Relaxed structures: Cu2GaAlO4

Biaxial strain was applied to Cu2GaAlO4 in the (001) plane. Positive strain is tensile. Indices refer to the conventional cell of the ordered crystal (C2/m). The atoms and the rest of the lattice relaxed, so that the only stress is the imposed one.

Cu2GaAlO4 (C2/m), -0.5% biaxial strain in the (001) plane, relaxed in PBE (Quantum ESPRESSO) (doubtful):
{"group": "C2/m", "cell": {"a": 11.547, "b": 2.93, "c": 5.133, "beta": 98.01}, "sites": [["Al", "2c", 0, 0, 0.5], ["Cu", "4i", 0.2493, 0.5, 0.7419], ["Ga", "2b", 0, 0.5, 0], ["O", "4i", 0.086, 0.5, 0.6836], ["O", "4i", 0.0872, 0, 0.2052]]}

Cu2GaAlO4 (C2/m), -1% biaxial strain in the (001) plane, relaxed in PBE (Quantum ESPRESSO) (doubtful):
{"group": "C2/m", "cell": {"a": 11.489, "b": 2.916, "c": 5.147, "beta": 97.58}, "sites": [["Al", "2c", 0, 0, 0.5], ["Cu", "4i", 0.2493, 0.5, 0.7421], ["Ga", "2b", 0, 0.5, 0], ["O", "4i", 0.086, 0.5, 0.6821], ["O", "4i", 0.0872, 0, 0.2038]]}

Cu2GaAlO4 (C2/m), -1.5% biaxial strain in the (001) plane, relaxed in PBE (Quantum ESPRESSO) (doubtful):
{"group": "C2/m", "cell": {"a": 11.431, "b": 2.901, "c": 5.161, "beta": 97.08}, "sites": [["Al", "2c", 0, 0, 0.5], ["Cu", "4i", 0.2492, 0.5, 0.7419], ["Ga", "2b", 0, 0.5, 0], ["O", "4i", 0.086, 0.5, 0.6803], ["O", "4i", 0.0872, 0, 0.2022]]}

Cu2GaAlO4 (C2/m), -1.5% biaxial strain in the (001) plane, other dimensions held, relaxed in PBE (Quantum ESPRESSO) (doubtful):
{"group": "C2/m", "cell": {"a": 11.431, "b": 2.901, "c": 5.117, "beta": 98.31}, "sites": [["Al", "2c", 0, 0, 0.5], ["Cu", "4i", 0.2493, 0.5, 0.7428], ["Ga", "2b", 0, 0.5, 0], ["O", "4i", 0.086, 0.5, 0.6843], ["O", "4i", 0.0873, 0, 0.2061]]}
